Tetragonal MnPtSn from first principles

MnPtSn was derived from MnPtSb (F-43m) by rearranging the Mn and Sb atoms into a pattern of space group P42/mmc, then replacing Sb by Sn.

r2SCAN: meta-GGA DFT (VASP), gave the structure
PBEsol: plane-wave DFT (Quantum ESPRESSO), relaxed for itself
MACE-MPA-0: machine-learned potential, relaxed for itself
revTPSS: meta-GGA DFT (VASP), at the r2SCAN geometry

Computing times, on virtual CPUs of a shared Intel Xeon server
Method | k-points | One run
r2SCAN (VASP) | 9×9×6 | not given
r2SCAN (GPAW) | 9×9×6 | 3.2 min on 8 CPUs
PBEsol (Quantum ESPRESSO) | 9×9×6 | not given
revTPSS (VASP) | 9×9×6 | not given
MACE-MPA-0 | n/a | under 1 s on 1 CPU
One run is the wall time to compute the 6-atom cell from scratch, at fixed geometry with those k-points, plus any analysis of its bands, orbitals and charges, which differs between methods.

The formation energy's elemental references include antiferromagnetic fcc Mn. The density of states is a broadened average over interpolated bands, and can be 20% or more from the value at the Fermi level itself. The spins were started parallel, and another order may lie lower.

Tetragonal, P42/mmc (No. 131), with a = 4.312 Å, c = 6.555 Å
Mn 2e (0, 0, 1/4)
Sn 2f (1/2, 1/2, 1/4)
Pt 2c (0, 1/2, 0)

At 0 K, MACE-MPA-0 finds no imaginary vibration in a supercell of 48 atoms.

Property | r2SCAN | PBEsol | MACE-MPA-0 | revTPSS
Formation energy (eV/atom) | −0.506 | −0.203 | −0.292 | n/a
Spin moment per atom (μB) | 1.48 | 1.41 | n/a | 1.46
Volume per atom (Å³) | 20.32 | 19.69 | 20.55 | n/a
Bulk modulus (GPa) | n/a | n/a | 113 | n/a
Density of states at E_F (states/eV per atom) | 0.35 | 0.48 | n/a | 0.44

It has no band gap in r2SCAN.

A sample of this composition has been made, with a cell that fits F-43m (Jamaluddin et al., 2022).